Cubic SrBi2SnO6 from first principles

SrBi2SnO6 was derived from PbTi2SnO6 (Fmmm; itself made from PbTiO3 by substitution) by replacing Pb by Sr, then replacing Ti by Bi.

VASP relaxed the cell in PBEsol, with PBE PAW potentials (O, Sr_sv, Sn_d, Bi_d), a 520 eV cutoff, Gaussian smearing of 0.1 eV. A copy was also relaxed with the machine-learned potential PET-OMat-S.

Computing times, on virtual CPUs of a shared server
Method | k-points | One run
PBEsol (VASP) | 8×8×8 | 3.8 min on 1 CPU
r2SCAN (VASP) | 8×8×8 | 4 min on 2 CPUs
PET-OMat-S | n/a | under 1 s on 1 CPU
One run is the wall time to compute the 10-atom cell from scratch, at fixed geometry with those k-points, plus any analysis of its bands, orbitals and charges, which differs between methods.

A machine-learned potential finds that this structure, once disturbed, distorts and gains at least 324 meV per atom. The density of states is a broadened average over interpolated bands, and can be 20% or more from the value at the Fermi level itself.

data_SrBi2SnO6
_symmetry_space_group_name_H-M 'Fm-3m'
_symmetry_Int_Tables_number 225
_cell_length_a 8.619
_cell_length_b 8.619
_cell_length_c 8.619
_cell_angle_alpha 90
_cell_angle_beta 90
_cell_angle_gamma 90
loop_
_atom_site_label
_atom_site_fract_x
_atom_site_fract_y
_atom_site_fract_z
O1 0 0.25 0.25
Bi1 0.25 0.25 0.25
Sn1 0 0 0.5
Sr1 0 0 0

Property | PBEsol | PET-OMat-S
Formation energy (eV/atom) | −1.322 | n/a
Volume per atom (Å³) | 16.01 | 16.70
Bulk modulus (GPa) | n/a | 113
Density of states at E_F (states/eV per atom) | 0.16 | n/a

It has no band gap in PBEsol, and the states at the Fermi level are mainly O p and Bi s.

At 0 K, PET-OMat-S finds it unstable, with imaginary vibration at the zone centre (down to 417i cm⁻¹).